Relaxed structures: Sr2PdAg3Sb4

The amount of Ni in Sr2PdAg3Sb4 was varied, by putting it in place of one Ag atom (5-fold site) in cells of 50 and 20 atoms. In each cell the atoms and the lattice relaxed.

Sr2PdAg3Sb4 (P-4m2), relaxed in PBEsol:
{"group": "P-4m2", "cell": {"a": 4.636, "c": 11.473}, "sites": [["Ag", "1b", 0.5, 0.5, 0], ["Ag", "2g", 0, 0.5, 0.6424], ["Pd", "1a", 0, 0, 0], ["Sb", "1c", 0.5, 0.5, 0.5], ["Sb", "1d", 0, 0, 0.5], ["Sb", "2g", 0, 0.5, 0.8741], ["Sr", "2g", 0, 0.5, 0.2306]]}

Sr2PdAg3Sb4 (P-4m2), relaxed in r2SCAN+SOC:
{"group": "P-4m2", "cell": {"a": 4.692, "c": 11.588}, "sites": [["Ag", "1b", 0.5, 0.5, 0], ["Ag", "2g", 0, 0.5, 0.6421], ["Pd", "1a", 0, 0, 0], ["Sb", "1c", 0.5, 0.5, 0.5], ["Sb", "1d", 0, 0, 0.5], ["Sb", "2g", 0, 0.5, 0.8737], ["Sr", "2g", 0, 0.5, 0.2309]]}

Sr2PdAg3Sb4 (P-4m2), relaxed in HSE06:
{"group": "P-4m2", "cell": {"a": 4.664, "c": 11.738}, "sites": [["Ag", "1b", 0.5, 0.5, 0], ["Ag", "2g", 0, 0.5, 0.6444], ["Pd", "1a", 0, 0, 0], ["Sb", "1c", 0.5, 0.5, 0.5], ["Sb", "1d", 0, 0, 0.5], ["Sb", "2g", 0, 0.5, 0.8737], ["Sr", "2g", 0, 0.5, 0.2284]]}

Sr2PdAg3Sb4 (P-4m2), relaxed in HSE12:
{"group": "P-4m2", "cell": {"a": 4.651, "c": 11.776}, "sites": [["Ag", "1b", 0.5, 0.5, 0], ["Ag", "2g", 0, 0.5, 0.645], ["Pd", "1a", 0, 0, 0], ["Sb", "1c", 0.5, 0.5, 0.5], ["Sb", "1d", 0, 0, 0.5], ["Sb", "2g", 0, 0.5, 0.8734], ["Sr", "2g", 0, 0.5, 0.228]]}

Ni substituting for Ag (5-fold site) in Sr2PdAg3Sb4 (P-4m2), 6.67% Ni, relaxed in r2SCAN:
50
Lattice="4.692 9.3862 0 -9.3893 4.6958 0 0 0 11.4466" pbc="T T T"
Pd -4.695 4.695 0.029
Ag 2.345 7.04 0.022
Ag -2.382 7.055 0.003
Pd -0.024 9.34 0.017
Pd -4.674 9.436 0.017
Ag -2.316 11.72 0.003
Sb -7.074 4.703 1.437
Sb -2.317 4.686 1.437
Sb -7.053 9.36 1.433
Sb 2.354 9.416 1.433
Sb -2.349 9.388 1.469
Sr -4.688 2.369 2.643
Sr -4.702 7.021 2.643
Sr -0.001 2.347 2.73
Sr 0.014 7.043 2.661
Sr -4.712 11.733 2.661
Ag 2.318 4.648 4.121
Ag -7.082 4.724 4.124
Ag -2.309 4.665 4.124
Ag -2.349 9.388 4.134
Ag 2.373 9.432 4.121
Sb -4.695 4.695 5.708
Sb -2.369 7.038 5.74
Sb 2.345 7.04 5.696
Sb -4.699 9.405 5.739
Sb 0.001 9.371 5.739
Sb -2.329 11.738 5.74
Sb -0.003 0.126 5.849
Sb -2.229 2.35 5.85
Sb 0.002 4.567 5.849
Sb -7.162 7.039 5.85
Ni -0.001 2.347 7.137
Ag 0.011 7.016 7.34
Ag -4.71 11.759 7.34
Ag -4.675 2.356 7.358
Ag -4.716 7.033 7.358
Sr -7.01 4.675 8.773
Sr -2.38 4.714 8.773
Sr -7.021 9.414 8.772
Sr -2.349 9.388 8.796
Sr 2.323 9.361 8.772
Sb -0.001 2.347 9.657
Sb -4.627 2.329 10.047
Sb -0.013 6.979 10.023
Sb -4.763 7.06 10.047
Sb -4.685 11.797 10.023
Pd -0.013 0.155 11.356
Ag -2.161 2.362 11.385
Pd 0.012 4.538 11.356
Ag -7.229 7.028 11.385

Ni substituting for Ag (5-fold site) in Sr2PdAg3Sb4 (P-4m2), 6.67% Ni, relaxed in PBEsol:
50
Lattice="4.6405 9.2834 0 -9.2823 4.6423 0 0 0 11.3112" pbc="T T T"
Pd -4.641 4.642 0.026
Ag -2.363 6.992 0.003
Ag 2.32 6.963 0.02
Pd -0.035 9.228 0.017
Pd -4.607 9.339 0.017
Ag -2.279 11.575 0.003
Sb -6.995 4.641 1.408
Sb -2.288 4.643 1.408
Sb -6.962 9.252 1.404
Sb 2.32 9.316 1.404
Sb -2.321 9.284 1.466
Sr -4.63 2.344 2.615
Sr -4.653 6.94 2.615
Sr 0.017 6.959 2.63
Sr -4.659 11.609 2.63
Sr 0 2.321 2.704
Ag -2.282 4.615 4.07
Ag 2.293 4.599 4.067
Ag -7 4.669 4.07
Ag -2.321 9.284 4.102
Ag 2.347 9.326 4.067
Sb -4.641 4.642 5.641
Sb 2.32 6.963 5.627
Sb -2.327 6.951 5.675
Sb -4.654 9.285 5.675
Sb 0.012 9.282 5.675
Sb -2.315 11.617 5.675
Sb -0.005 0.099 5.77
Sb -2.227 2.327 5.771
Sb 0.005 4.542 5.77
Sb -7.056 6.957 5.771
Ni 0 2.321 7.039
Ag -4.633 2.335 7.277
Ag -4.65 6.949 7.277
Ag 0.017 6.952 7.259
Ag -4.659 11.616 7.259
Sr -6.929 4.621 8.67
Sr -2.354 4.663 8.67
Sr -6.94 9.31 8.668
Sr -2.321 9.284 8.69
Sr 2.298 9.258 8.668
Sb 0 2.321 9.531
Sb -4.564 2.298 9.939
Sb -0.015 6.894 9.916
Sb -4.719 6.986 9.939
Sb -4.627 11.674 9.916
Pd -0.019 0.158 11.226
Pd 0.018 4.484 11.226
Ag -2.127 2.342 11.251
Ag -7.156 6.942 11.251

Ni substituting for Ag (5-fold site) in Sr2PdAg3Sb4 (P-4m2), 6.67% Ni, relaxed in HSE06:
50
Lattice="4.6554 9.3192 0 -9.3239 4.6661 0 0 0 11.6118" pbc="T T T"
Pd -4.663 4.663 0.029
Ag -2.354 6.99 0.002
Ag 2.326 6.99 0.02
Pd -0.013 9.291 0.015
Pd -4.658 9.355 0.015
Ag -2.317 11.656 0.002
Sb -2.301 4.647 1.464
Sb 2.312 4.633 1.461
Sb -7.025 4.68 1.464
Sb -2.336 9.323 1.471
Sb 2.341 9.347 1.461
Sr -4.663 2.355 2.625
Sr -4.663 6.972 2.625
Sr 0.013 7.001 2.645
Sr -4.684 11.645 2.645
Sr -0.001 2.33 2.691
Ag -2.336 9.323 4.147
Ag -2.285 4.628 4.161
Ag 2.296 4.605 4.158
Ag -7.041 4.699 4.161
Ag 2.357 9.375 4.158
Sb -4.663 4.663 5.793
Sb -2.355 6.992 5.817
Sb 2.326 6.99 5.782
Sb -4.665 9.344 5.818
Sb -0.006 9.302 5.818
Sb -2.316 11.654 5.817
Sb -0.007 0.136 5.951
Sb -2.203 2.338 5.952
Sb 0.004 4.525 5.951
Sb -7.124 6.989 5.952
Ni -0.001 2.33 7.295
Ag -4.649 2.338 7.486
Ag -4.678 6.989 7.486
Ag 0.006 6.971 7.471
Ag -4.677 11.675 7.471
Sr -6.97 4.653 8.941
Sr -2.356 4.674 8.941
Sr -6.981 9.343 8.941
Sr 2.31 9.303 8.941
Sr -2.336 9.323 8.975
Sb -0.001 2.33 9.838
Sb -4.613 2.321 10.18
Sb -0.01 6.946 10.16
Sb -4.714 7.006 10.18
Sb -4.661 11.7 10.16
Pd -0.008 0.125 11.523
Ag -2.183 2.339 11.548
Pd 0.006 4.536 11.523
Ag -7.143 6.988 11.548

Ni substituting for Ag (5-fold site) in Sr2PdAg3Sb4 (P-4m2), 6.67% Ni, relaxed in HSE12:
50
Lattice="4.6377 9.2865 0 -9.2938 4.6524 0 0 0 11.6645" pbc="T T T"
Pd -4.649 4.649 0.028
Ag -2.346 6.963 0.003
Ag 2.317 6.966 0.018
Pd -4.647 9.321 0.015
Pd -0.013 9.263 0.015
Ag -2.314 11.621 0.003
Sb -2.294 4.63 1.477
Sb 2.303 4.618 1.475
Sb -7.004 4.667 1.477
Sb -2.33 9.292 1.478
Sb 2.331 9.314 1.475
Sr -4.65 2.349 2.616
Sr -4.647 6.948 2.616
Sr 0.012 6.979 2.636
Sr -4.671 11.605 2.636
Sr -0.002 2.323 2.677
Ag -2.277 4.609 4.174
Ag 2.286 4.587 4.172
Ag -7.021 4.688 4.174
Ag -2.33 9.292 4.154
Ag 2.348 9.345 4.172
Sb -4.649 4.649 5.822
Sb -2.35 6.97 5.841
Sb 2.317 6.966 5.812
Sb -4.65 9.317 5.845
Sb -0.009 9.267 5.845
Sb -2.309 11.614 5.841
Sb -0.008 0.142 5.984
Sb -2.19 2.332 5.985
Sb 0.004 4.503 5.984
Sb -7.107 6.965 5.985
Ni -0.002 2.323 7.341
Ag -4.636 2.329 7.525
Ag 0.001 6.947 7.512
Ag -4.662 6.968 7.525
Ag -4.661 11.637 7.512
Sr -6.949 4.64 8.997
Sr -2.348 4.657 8.997
Sr -6.96 9.311 8.996
Sr -2.33 9.292 9.035
Sr 2.301 9.273 8.996
Sb -0.002 2.323 9.89
Sb -4.602 2.315 10.218
Sb -0.011 6.926 10.201
Sb -4.696 6.983 10.218
Sb -4.649 11.658 10.201
Pd -0.008 0.12 11.574
Ag -2.184 2.329 11.601
Pd 0.004 4.525 11.574
Ag -7.113 6.968 11.601

Ni substituting for Ag (5-fold site) in Sr2PdAg3Sb4 (P-4m2), 16.7% Ni, relaxed in r2SCAN:
20
Lattice="-4.7151 4.7286 0 -4.7151 -4.7286 0 4.7151 0 11.1058" pbc="T T T"
Sb -7.073 0 1.369
Sb -2.358 0 1.369
Sr -4.715 -2.364 2.589
Sr -4.715 2.364 2.73
Ag -7.073 0 4.051
Ag -2.358 0 4.051
Sb -2.462 -2.364 5.661
Sb -4.715 -0.105 5.675
Sb 0 0.105 5.675
Sb -2.253 2.364 5.661
Ni 0 2.364 6.841
Ag 0 -2.364 7.159
Sr -2.358 0 8.479
Sr 2.358 0 8.479
Sb 0 2.364 9.368
Sb 0 -2.364 9.86
Pd 0 0.183 11.057
Ag -2.156 2.364 11.07
Ag 2.156 2.364 11.07
Pd 0 4.545 11.057

Ni substituting for Ag (5-fold site) in Sr2PdAg3Sb4 (P-4m2), 16.7% Ni, relaxed in PBEsol:
20
Lattice="-4.6632 4.679 0 -4.6632 -4.679 0 4.6632 0 10.9727" pbc="T T T"
Sb -6.995 0 1.344
Sb -2.332 0 1.344
Sr -4.663 -2.339 2.58
Sr -4.663 2.339 2.703
Ag -6.995 0 3.999
Ag -2.332 0 3.999
Sb -2.412 -2.339 5.588
Sb -4.663 -0.08 5.604
Sb 0 0.08 5.604
Sb -2.252 2.339 5.588
Ni 0 2.339 6.749
Ag 0 -2.339 7.093
Sr -2.332 0 8.373
Sr 2.332 0 8.373
Sb 0 2.339 9.243
Sb 0 -2.339 9.771
Pd 0 0.185 10.926
Ag -2.125 2.339 10.935
Ag 2.125 2.339 10.935
Pd 0 4.494 10.926

Ni substituting for Ag (5-fold site) in Sr2PdAg3Sb4 (P-4m2), 16.7% Ni, relaxed in r2SCAN+SOC:
20
Lattice="-4.7167 4.7297 0 -4.7167 -4.7297 0 4.7167 0 11.0963" pbc="T T T"
Sb -7.075 0 1.368
Sb -2.358 0 1.368
Sr -4.717 -2.365 2.585
Sr -4.717 2.365 2.728
Ag -7.075 0 4.049
Ag -2.358 0 4.049
Sb -2.462 -2.365 5.656
Sb -4.717 -0.103 5.669
Sb 0 0.103 5.669
Sb -2.255 2.365 5.656
Ni 0 2.365 6.831
Ag 0 -2.365 7.152
Sr -2.358 0 8.473
Sr 2.358 0 8.473
Sb 0 2.365 9.358
Sb 0 -2.365 9.853
Pd 0 0.186 11.049
Pd 0 4.544 11.049
Ag -2.155 2.365 11.061
Ag 2.155 2.365 11.061

Ni substituting for Ag (5-fold site) in Sr2PdAg3Sb4 (P-4m2), 16.7% Ni, relaxed in HSE06:
20
Lattice="-4.7005 4.7023 0 -4.7005 -4.7023 0 4.7005 0 11.1971" pbc="T T T"
Sb -7.051 0 1.378
Sb -2.35 0 1.378
Sr -4.7 -2.351 2.583
Sr -4.7 2.351 2.706
Ag -7.051 0 4.066
Ag -2.35 0 4.066
Sb -2.469 -2.351 5.724
Sb -4.7 -0.119 5.73
Sb 0 0.119 5.73
Sb -2.231 2.351 5.724
Ni 0 2.351 6.937
Ag 0 -2.351 7.22
Sr -2.35 0 8.56
Sr 2.35 0 8.56
Sb 0 2.351 9.474
Sb 0 -2.351 9.924
Pd 0 0.158 11.146
Pd 0 4.544 11.146
Ag -2.173 2.351 11.156
Ag 2.173 2.351 11.156

Ni substituting for Ag (5-fold site) in Sr2PdAg3Sb4 (P-4m2), 16.7% Ni, relaxed in HSE12:
20
Lattice="-4.6915 4.6917 0 -4.6915 -4.6917 0 4.6915 0 11.2158" pbc="T T T"
Sb -7.037 0 1.383
Sb -2.346 0 1.383
Sr -4.691 -2.346 2.574
Sr -4.691 2.346 2.695
Ag -7.037 0 4.07
Ag -2.346 0 4.07
Sb -2.473 -2.346 5.738
Sb -4.691 -0.128 5.743
Sb 0 0.128 5.743
Sb -2.219 2.346 5.738
Ni 0 2.346 6.96
Ag 0 -2.346 7.23
Sr -2.346 0 8.58
Sr 2.346 0 8.58
Sb 0 2.346 9.496
Sb 0 -2.346 9.932
Pd 0 0.156 11.164
Ag -2.173 2.346 11.174
Ag 2.173 2.346 11.174
Pd 0 4.536 11.164
